Sr2HfPbO6 (P4/m)

This crystal was derived from Sr2HfTiO6 (P4/m; itself made from SrHfO3 by substitution) by replacing Ti by Pb.

The geometry is from PBE (VASP, 520 eV cutoff) under symmetry constraints. Single-point runs followed with the hybrid r2SCANh (VASP). Values from the machine-learned potential MACE-MPA-0+D3(BJ) follow a separate relaxation.

Computing times, on virtual CPUs of a shared server
Method | k-points | One run
PBE (VASP) | 4×4×6 | 3.2 min on 1 CPU
LAK (VASP) | 4×4×6 | 5 min on 2 CPUs
r2SCANh (VASP) | 2×2×3 | 4.3 min on 2 CPUs
MACE-MPA-0+D3(BJ) | n/a | under 1 s on 1 CPU
One run is the wall time to compute the 10-atom cell from scratch, at fixed geometry with those k-points, plus any analysis of its bands, orbitals and charges, which differs between methods.

A machine-learned potential finds that this structure, once disturbed, distorts and gains at least 30 meV per atom. The r2SCANh k-mesh misses a band edge, which was reached by a step of 0.26 eV along the PBE bands. Spin-orbit coupling is left out of the properties listed below, though the crystal holds Pb.

The crystal is tetragonal (P4/m). Its primitive cell in POSCAR format:
Sr2HfPbO6
1.0
-5.8513 0 0
0 -5.8513 0
0 0 4.26
O Pb Sr Hf
6 1 2 1
Direct
0.6963 0.182 0.5
0.818 0.6963 0.5
0 0 0
0.5 0.5 0
0.182 0.3037 0.5
0.3037 0.818 0.5
0.5 0.5 0.5
0 0.5 0
0.5 0 0
0 0 0.5

Property | Method and value
Band gap (eV) | PBE gives 1.29, r2SCANh gives 2.37
Formation energy (eV/atom) | PBE gives −2.531, MACE-MPA-0+D3(BJ) gives −2.783
Volume per atom (Å³) | PBE gives 14.59, MACE-MPA-0+D3(BJ) gives 14.33
Bulk modulus (GPa) | MACE-MPA-0+D3(BJ) gives 139
Harmonic-mean electron mass (m_e) | PBE gives 0.340
Harmonic-mean hole mass (m_e) | PBE gives 1.22

In PBE the gap is indirect; the valence edge is mainly O p; the conduction edge is mainly Pb s, O p and Hf d.

At 0 K, MACE-MPA-0+D3(BJ) finds it unstable, with imaginary vibration at the zone centre (down to 38i cm⁻¹).